Computed properties of Fe2CoAl2Ga2 (Fmmm)

Fe2CoAl2Ga2 was modelled from Fe2CoAl4 (I4/mmm) by making a 1 + 1 superlattice of Al and Ga (110) planes.

Structure relaxed by r2SCAN in the program VASP. Also run on that structure: OFR2 (VASP). Relaxed separately: PBEsol (GPAW) and the machine-learned potential PET-OMat-S.

Computing times, on virtual CPUs of a shared Intel Xeon server
Method | k-points | One run
r2SCAN (VASP) | 10×10×10 | not given
r2SCAN (GPAW) | 10×10×10 | 3.8 min on 8 CPUs
PBEsol (GPAW) | 10×10×10 | 2 min on 6 CPUs
OFR2 (VASP) | 10×10×10 | not given
LAK (VASP) | 10×10×10 | not given
PET-OMat-S | n/a | under 1 s on 1 CPU
PBEsol+DMFT (w2dynamics) | 10×10×10 | not given
One run is the wall time to compute the 7-atom cell from scratch, at fixed geometry with those k-points, plus any analysis of its bands, orbitals and charges, which differs between methods. DMFT's k-points and times are for primitive cells, which can have fewer atoms, and one run covers its bands and all the iterations of its loop.

The properties listed below are for a state with no moment on Co or Fe. OFR2 is an orbital-free form of r2SCAN, made for metals, which takes the density's Laplacian in place of the kinetic energy density. The density of states is a broadened average over interpolated bands, and can be 20% or more from the value at the Fermi level itself. A review of the runs doubts the density of states, as the average over energy may be far from the value at the Fermi level itself, and can even change the other way.

The crystal is orthorhombic (Fmmm). Its primitive cell in JSON:
{"lattice_angstrom": [[4.8724, 0.021, 0.0], [-1.5726, 4.6117, 0.0], [1.6499, 2.3163, 3.9783]], "species": ["Ga", "Ga", "Al", "Al", "Fe", "Fe", "Co"], "fractional": [[0.5, 0.5, 0.5], [0.0, 0.0, 0.5], [0.5, 0.0, 0.0], [0.0, 0.5, 0.0], [0.5, 0.0, 0.5], [0.0, 0.5, 0.5], [0.0, 0.0, 0.0]]}

Formation energy (eV/atom): r2SCAN gives −0.115, PBEsol gives −0.281, PET-OMat-S gives −0.256
Volume per atom (Å³): r2SCAN gives 12.79, PBEsol gives 12.92, PET-OMat-S gives 13.20
Bulk modulus (GPa): PET-OMat-S gives 147
Density of states within 0.4 eV of E_F (states/eV per atom): r2SCAN gives 0.58, PBEsol gives 0.71, OFR2 gives 0.64

It has no band gap in r2SCAN, and the states at the Fermi level are mainly Fe d. Dynamical mean-field theory (PBEsol+DMFT in w2dynamics; U = 7.3 eV and J = 0.88 eV on Co d; U = 6.6 eV and J = 0.82 eV on Fe d) describes the paramagnet at 600 K. Such results depend on U and J. The paramagnet is a Fermi liquid. It has a mass enhancement of 1.4 and no large unscreened d moment.

At 0 K, PET-OMat-S finds no imaginary vibration in a supercell of 56 atoms.